Relaxed structures: Sn6Ge7Si3

One point defect at a time was put into Sn6Ge7Si3: Ge-on-Si antisite (site 2 of 3); Sn-on-Ge antisite (site 2 of 7); Sn vacancy (site 2 of 6). The perfect cell has 32 atoms. Its lattice was held, and the atoms relaxed.

A neutral Ge-on-Si antisite (site 2 of 3) in Sn6Ge7Si3 (Pm), 32-atom cell, relaxed in r2SCAN:
32
Lattice="0 -8.432 0 7.3076 -4.216 0.0061 0.0116 4.216 13.8542" pbc="T T T"
Sn 7.289 -8.424 1.317
Sn 3.697 -6.324 1.329
Sn 7.289 -4.224 1.317
Sn 3.689 -2.108 1.342
Ge 1.227 -6.324 2.23
Ge 4.882 -8.432 2.281
Ge 4.882 -4.216 2.281
Ge 1.228 -2.108 2.265
Ge 4.879 -8.432 4.724
Ge 4.879 -4.216 4.724
Ge 1.215 -6.324 4.753
Ge 1.217 -2.108 4.784
Ge 3.681 -6.324 5.446
Ge 7.277 -8.437 5.524
Ge 7.277 -4.211 5.524
Ge 3.69 -2.108 5.459
Sn 3.793 -6.324 8.061
Sn 3.816 -2.108 8.077
Sn 7.162 -8.437 8.194
Sn 7.162 -4.211 8.194
Sn 2.427 -4.213 9.087
Sn 2.427 -0.003 9.087
Si 6.07 -6.324 9.211
Si 6.082 -2.108 9.264
Ge 6.063 -6.324 11.689
Si 6.065 -2.108 11.693
Sn 2.484 -4.217 11.85
Sn 2.484 0.001 11.85
Ge 7.192 -8.465 12.515
Ge 7.192 -4.183 12.515
Si 3.793 -6.324 12.609
Si 3.827 -2.108 12.592

A neutral Ge-on-Si antisite (site 2 of 3) in Sn6Ge7Si3 (Pm), 32-atom cell, relaxed in PBEsol:
32
Lattice="0 -8.3924 0 7.2975 -4.1962 0.0085 0.0162 4.1962 13.8222" pbc="T T T"
Sn 7.283 -8.38 1.304
Sn 3.692 -6.294 1.324
Sn 7.283 -4.208 1.304
Sn 3.682 -2.098 1.333
Ge 1.223 -6.294 2.223
Ge 4.879 -8.393 2.276
Ge 4.879 -4.195 2.276
Ge 1.228 -2.098 2.265
Ge 4.876 -8.391 4.717
Ge 1.214 -6.294 4.743
Ge 4.876 -4.198 4.717
Ge 1.215 -2.098 4.782
Ge 3.675 -6.294 5.428
Ge 3.686 -2.098 5.441
Ge 7.269 -8.399 5.517
Ge 7.269 -4.189 5.517
Sn 3.79 -6.294 8.038
Sn 3.825 -2.098 8.053
Sn 7.148 -8.397 8.179
Sn 7.148 -4.192 8.179
Sn 2.426 -4.188 9.071
Sn 2.426 -0.008 9.071
Si 6.061 -6.294 9.2
Si 6.082 -2.098 9.261
Ge 6.061 -6.294 11.672
Si 6.061 -2.098 11.682
Sn 2.482 -4.197 11.829
Sn 2.482 0.001 11.829
Ge 7.186 -8.428 12.477
Ge 7.186 -4.161 12.477
Si 3.79 -6.294 12.576
Si 3.826 -2.098 12.563

A neutral Sn-on-Ge antisite (site 2 of 7) in Sn6Ge7Si3 (Pm), 32-atom cell, relaxed in r2SCAN:
32
Lattice="0 -8.432 0 7.3076 -4.216 0.0061 0.0116 4.216 13.8542" pbc="T T T"
Sn 3.705 -6.327 1.328
Sn 7.281 -4.216 1.306
Sn 3.705 -2.105 1.328
Sn 0.002 -4.216 1.44
Ge 4.876 -8.432 2.306
Ge 1.247 -6.352 2.269
Ge 4.882 -4.216 2.28
Ge 1.247 -2.08 2.269
Ge 4.862 -8.432 4.741
Ge 4.881 -4.216 4.722
Ge 1.22 -6.339 4.784
Ge 1.22 -2.093 4.784
Ge 7.275 -8.432 5.506
Ge 3.684 -6.318 5.457
Ge 3.684 -2.114 5.457
Ge 7.271 -4.216 5.554
Sn 3.803 -6.316 8.062
Sn 3.803 -2.116 8.062
Sn 7.161 -8.432 8.171
Sn 7.152 -4.216 8.228
Sn 2.418 -4.216 9.075
Sn 2.436 0 9.057
Si 6.063 -6.345 9.234
Si 6.063 -2.087 9.234
Si 6.018 -6.408 11.648
Si 6.018 -2.024 11.648
Sn 2.484 -4.216 11.834
Sn 2.565 0 11.811
Ge 7.173 -8.432 12.497
Sn 7.177 -4.216 12.516
Si 3.825 -6.328 12.586
Si 3.825 -2.104 12.586

A neutral Sn-on-Ge antisite (site 2 of 7) in Sn6Ge7Si3 (Pm), 32-atom cell, relaxed in PBEsol:
32
Lattice="0 -8.3924 0 7.2975 -4.1962 0.0085 0.0162 4.1962 13.8222" pbc="T T T"
Sn 3.708 -6.295 1.32
Sn 7.276 -4.196 1.28
Sn 3.708 -2.097 1.32
Sn 0.01 -4.196 1.436
Ge 4.874 -8.392 2.304
Ge 1.252 -6.329 2.26
Ge 4.887 -4.196 2.278
Ge 1.252 -2.063 2.26
Ge 4.86 -8.392 4.74
Ge 4.881 -4.196 4.717
Ge 1.221 -6.309 4.772
Ge 1.221 -2.083 4.772
Ge 3.679 -6.285 5.439
Ge 3.679 -2.107 5.439
Ge 7.272 -8.392 5.496
Ge 7.268 -4.196 5.545
Sn 3.789 -6.268 8.039
Sn 3.789 -2.124 8.039
Sn 7.128 -8.392 8.155
Sn 7.145 -4.196 8.208
Sn 2.442 0 9.043
Sn 2.391 -4.196 9.087
Si 6.047 -6.304 9.221
Si 6.047 -2.088 9.221
Si 6.013 -6.376 11.623
Si 6.013 -2.017 11.623
Sn 2.494 -4.196 11.842
Sn 2.564 0 11.792
Ge 7.172 -8.392 12.446
Sn 7.162 -4.196 12.489
Si 3.834 -6.299 12.556
Si 3.834 -2.094 12.556

A neutral Sn vacancy (site 2 of 6) in Sn6Ge7Si3 (Pm), 32-atom cell, relaxed in r2SCAN:
31
Lattice="0 -8.432 0 7.3076 -4.216 0.0061 0.0116 4.216 13.8542" pbc="T T T"
Sn 7.172 -8.432 1.371
Ge 7.08 -4.216 1.43
Sn 3.755 -6.007 1.551
Sn 3.755 -2.425 1.551
Ge 4.703 -8.432 2.24
Ge 1.115 -6.415 2.166
Ge 1.115 -2.017 2.166
Ge 4.743 -4.216 4.458
Ge 4.78 -8.432 4.703
Ge 1.081 -6.336 4.701
Ge 1.081 -2.096 4.701
Ge 3.563 -6.309 5.387
Ge 3.563 -2.123 5.387
Ge 7.186 -8.432 5.533
Ge 7.13 -4.216 5.463
Sn 3.736 -6.257 8.057
Sn 3.736 -2.175 8.057
Sn 7.12 -8.432 8.226
Sn 7.054 -4.216 8.202
Sn 2.378 0 9.031
Si 6.007 -6.342 9.301
Sn 2.366 -4.216 9.28
Si 6.007 -2.091 9.301
Si 6.02 -6.338 11.764
Si 6.02 -2.094 11.764
Sn 2.435 0 11.847
Sn 2.472 -4.216 12.108
Ge 7.123 -4.216 12.549
Ge 7.129 -8.432 12.719
Si 3.812 -6.386 12.74
Si 3.812 -2.046 12.74

A neutral Sn vacancy (site 2 of 6) in Sn6Ge7Si3 (Pm), 32-atom cell, relaxed in PBEsol:
31
Lattice="0 -8.3924 0 7.2975 -4.1962 0.0085 0.0162 4.1962 13.8222" pbc="T T T"
Sn 7.149 -8.392 1.396
Ge 6.965 -4.196 1.492
Sn 3.773 -5.906 1.569
Sn 3.773 -2.486 1.569
Ge 4.658 -8.392 2.215
Ge 1.117 -6.398 2.155
Ge 1.117 -1.994 2.155
Ge 4.808 -4.196 4.278
Ge 4.782 -8.392 4.687
Ge 1.104 -6.305 4.692
Ge 1.104 -2.087 4.692
Ge 3.594 -6.243 5.331
Ge 3.594 -2.149 5.331
Ge 7.137 -4.196 5.445
Ge 7.19 -8.392 5.507
Sn 3.763 -6.197 8.006
Sn 3.763 -2.196 8.006
Sn 7.097 -8.392 8.197
Sn 7.055 -4.196 8.177
Sn 2.394 0 9.016
Si 6.002 -6.307 9.3
Sn 2.337 -4.196 9.308
Si 6.002 -2.086 9.3
Si 6.003 -6.308 11.753
Si 6.003 -2.084 11.753
Sn 2.419 0 11.832
Sn 2.444 -4.196 12.142
Ge 7.102 -4.196 12.542
Ge 7.083 -8.392 12.731
Si 3.802 -6.361 12.727
Si 3.802 -2.031 12.727
